Crystal record: Ta2Ru4CoNi (P4/mmm)

This crystal was built from TaRu2Ni (P4/mmm) by making a 1 + 1 superlattice of Ni and Co (001) planes.

Method
Structure relaxed by r2SCAN in the program VASP. Also run on that structure: all-electron PBEsol (FLEUR). Relaxed separately: the machine-learned potential MACE-MPA-0.

Computing times, on virtual CPUs of a shared AMD EPYC server
Method | k-points | One run
r2SCAN (VASP) | 10×10×5 | not given
r2SCAN (GPAW) | 10×10×5 | 5.8 min on 8 CPUs
PBEsol (FLEUR) | 10×10×5 | not given
mBEEF (VASP) | 10×10×5 | not given
SCAN (VASP) | 10×10×5 | not given
MACE-MPA-0 | n/a | under 1 s on 1 CPU
One run is the wall time to compute the 8-atom cell from scratch, at fixed geometry with those k-points, plus any analysis of its bands, orbitals and charges, which differs between methods.

The properties listed below are for a state with no moment on Co or Ni. The density of states is a broadened average over interpolated bands, and can be 20% or more from the value at the Fermi level itself.

Structure
The crystal is tetragonal (P4/mmm). Its primitive cell in extended XYZ format, in Å:
8
Lattice="3.8155 0 0 0 3.8155 0 0 0 7.5326" pbc="T T T"
Co 1.908 1.908 0
Ni 1.908 1.908 3.766
Ru 0 1.908 1.881
Ru 0 1.908 5.652
Ru 1.908 0 1.881
Ru 1.908 0 5.652
Ta 0 0 0
Ta 0 0 3.766

Properties
Property | r2SCAN | MACE-MPA-0 | PBEsol
Formation energy (eV/atom) | −0.213 | −0.224 | n/a
Volume per atom (Å³) | 13.71 | 14.05 | n/a
Bulk modulus (GPa) | n/a | 270 | n/a
Density of states within 0.4 eV of E_F (states/eV per atom) | 0.90 | n/a | 0.99

It has no band gap in r2SCAN.

Stability
At 0 K, MACE-MPA-0 finds no imaginary vibration in a supercell of 32 atoms.